Relaxed structures: Mn2SeTe

Biaxial strain was applied to Mn2SeTe in the (11-20) plane. Positive strain is tensile. Indices refer to the conventional cell of the ordered crystal (P-6m2). The atoms and the rest of the lattice relaxed, so that the only stress is the imposed one.

Mn2SeTe (P-6m2), -1% biaxial strain in the (11-20) plane, spin-polarized, relaxed in PBE (GPAW):
{"group": "Amm2", "cell": {"a": 6.275, "b": 3.956, "c": 6.723}, "sites": [["Mn", "4c", 0.2323, 0, 0.6662], ["Se", "2a", 0, 0, 0.3331], ["Te", "2b", 0.5, 0, 0.0011]]}

Mn2SeTe (P-6m2), -0.5% biaxial strain in the (11-20) plane, spin-polarized, relaxed in PBE (GPAW):
{"group": "Amm2", "cell": {"a": 6.307, "b": 3.938, "c": 6.757}, "sites": [["Mn", "4c", 0.2323, 0, 0.6664], ["Se", "2a", 0, 0, 0.3333], ["Te", "2b", 0.5, 0, 0.0006]]}

Mn2SeTe (P-6m2), +0.5% biaxial strain in the (11-20) plane, spin-polarized, relaxed in PBE (GPAW):
{"group": "Amm2", "cell": {"a": 6.37, "b": 3.904, "c": 6.825}, "sites": [["Mn", "4c", 0.2677, 0, 0.3331], ["Se", "2b", 0.5, 0, 0.6667], ["Te", "2a", 0, 0, 0.0004]]}

Mn2SeTe (P-6m2), +1% biaxial strain in the (11-20) plane, spin-polarized, relaxed in PBE (GPAW):
{"group": "Amm2", "cell": {"a": 6.402, "b": 3.887, "c": 6.859}, "sites": [["Mn", "4c", 0.2677, 0, 0.3329], ["Se", "2b", 0.5, 0, 0.6668], ["Te", "2a", 0, 0, 0.0009]]}

Mn2SeTe (P-6m2), +1% biaxial strain in the (11-20) plane, other dimensions held, spin-polarized, relaxed in PBE (GPAW):
{"group": "Amm2", "cell": {"a": 6.402, "b": 3.921, "c": 6.859}, "sites": [["Mn", "4c", 0.2326, 0, 0.3331], ["Se", "2a", 0, 0, 0.6668], ["Te", "2b", 0.5, 0, 0.0004]]}
